Relaxed structures: ZrWSi

One point defect at a time was put into ZrWSi: Si vacancy (next to 3 W and 6 Zr); Zr-on-W antisite. The perfect cell has 27 atoms. Its lattice was held, and the atoms relaxed.

ZrWSi (P31m), relaxed in r2SCAN (VASP):
{"group": "P31m", "cell": {"a": 7.046, "c": 3.508}, "sites": [["Si", "1a", 0, 0, 0.5001], ["Si", "2b", "1/3", "2/3", 0.9999], ["W", "3c", 0, 0.2554, 0.0001], ["Zr", "3c", 0, 0.6001, 0.5]]}

ZrWSi (started in P31m), relaxed in PBEsol (VASP):
{"group": "P-62m", "cell": {"a": 7.016, "c": 3.475}, "sites": [["Si", "1a", 0, 0, 0], ["Si", "2d", "1/3", "2/3", 0.5], ["W", "3g", 0, 0.256, 0.5], ["Zr", "3f", 0, 0.5991, 0]]}

A neutral Si vacancy (next to 3 W and 6 Zr) in ZrWSi (P31m), 27-atom cell, relaxed in r2SCAN (VASP):
{"group": "R3", "cell": {"a": 12.205, "c": 10.525}, "sites": [["Si", "3a", 0, 0, 0.3354], ["Si", "3a", 0, 0, 0.9991], ["Si", "9b", 0, 0.6681, 0.0002], ["Si", "9b", 0.0006, 0.3348, 0.8331], ["W", "9b", 0.1704, 0.4205, 0.6642], ["W", "9b", 0.1719, 0.4208, 0.3341], ["W", "9b", 0.1719, 0.4206, 0.001], ["Zr", "9b", 0.0681, 0.866, 0.1681], ["Zr", "9b", 0.0688, 0.8622, 0.8334], ["Zr", "9b", 0.0694, 0.8614, 0.4987]]}

A neutral Si vacancy (next to 3 W and 6 Zr) in ZrWSi (P31m), 27-atom cell, relaxed in PBEsol (VASP):
{"group": "R3", "cell": {"a": 12.152, "c": 10.425}, "sites": [["Si", "3a", 0, 0, 0.0001], ["Si", "3a", 0, 0, 0.3346], ["Si", "9b", 0, 0.668, 0.0002], ["Si", "9b", 0.0006, 0.3347, 0.8331], ["W", "9b", 0.1709, 0.4206, 0.6644], ["W", "9b", 0.1719, 0.4204, 0.001], ["W", "9b", 0.1727, 0.4215, 0.3342], ["Zr", "9b", 0.0676, 0.8661, 0.1679], ["Zr", "9b", 0.0685, 0.8628, 0.8332], ["Zr", "9b", 0.0692, 0.8619, 0.4988]]}

A neutral Zr-on-W antisite in ZrWSi (P31m), 27-atom cell, relaxed in r2SCAN (VASP):
27
Lattice="-3.5083 -6.1023 3.5231 -3.5083 6.1023 3.5231 -3.5083 0 -7.0463" pbc="T T T"
Zr -5.283 -0.019 -4.206
Si -3.526 2.051 -3.463
Zr -7.016 -4.567 -2.637
W -7.01 4.595 -2.608
W -6.97 0.02 -1.821
W -3.566 -0.018 -1.842
Zr -8.745 2.446 -1.478
Zr -8.797 -2.403 -1.387
Zr -5.221 -2.415 -1.394
Zr -5.268 2.451 -1.389
Si -1.864 -0.062 -0.036
Si -8.667 -0.032 -0.019
Si -5.262 0.004 0.002
Si -7.006 4.051 -0.006
Si -3.503 4.06 0.017
W -6.97 -1.567 0.928
W -3.566 -1.604 0.905
W -6.986 1.567 0.905
W -3.542 1.557 0.899
Zr -5.283 -3.651 2.086
Zr -5.258 3.643 2.103
Zr -5.268 0.023 2.817
Zr -8.745 -0.057 2.857
Si -3.526 -1.973 3.508
Si -7.006 2.02 3.511
Si -3.503 2.045 3.508
W -7.01 0.039 5.283

A neutral Zr-on-W antisite in ZrWSi (P31m), 27-atom cell, relaxed in PBEsol (VASP):
27
Lattice="-3.475 -6.0761 3.508 -3.475 6.0761 3.508 -3.475 0 -7.0161" pbc="T T T"
Zr -5.229 -0.014 -4.197
Si -3.487 2.039 -3.443
Zr -6.95 -4.519 -2.609
W -6.944 4.554 -2.608
W -6.907 0.017 -1.815
W -3.529 -0.018 -1.831
Zr -8.663 2.436 -1.463
Zr -8.71 -2.397 -1.384
Zr -5.175 -2.406 -1.389
Zr -5.22 2.443 -1.388
Si -1.828 -0.055 -0.032
Si -8.601 -0.026 -0.015
Si -5.213 0.005 0.003
Si -6.94 4.037 -0.008
Si -3.472 4.041 0.014
W -6.907 -1.564 0.922
W -3.529 -1.595 0.9
W -6.922 1.563 0.903
W -3.506 1.555 0.898
Zr -5.229 -3.641 2.086
Zr -5.212 3.628 2.095
Zr -8.663 -0.049 2.841
Zr -5.22 0.019 2.809
Si -3.487 -1.962 3.487
Si -6.94 2.011 3.5
Si -3.472 2.032 3.492
W -6.944 0.018 5.248
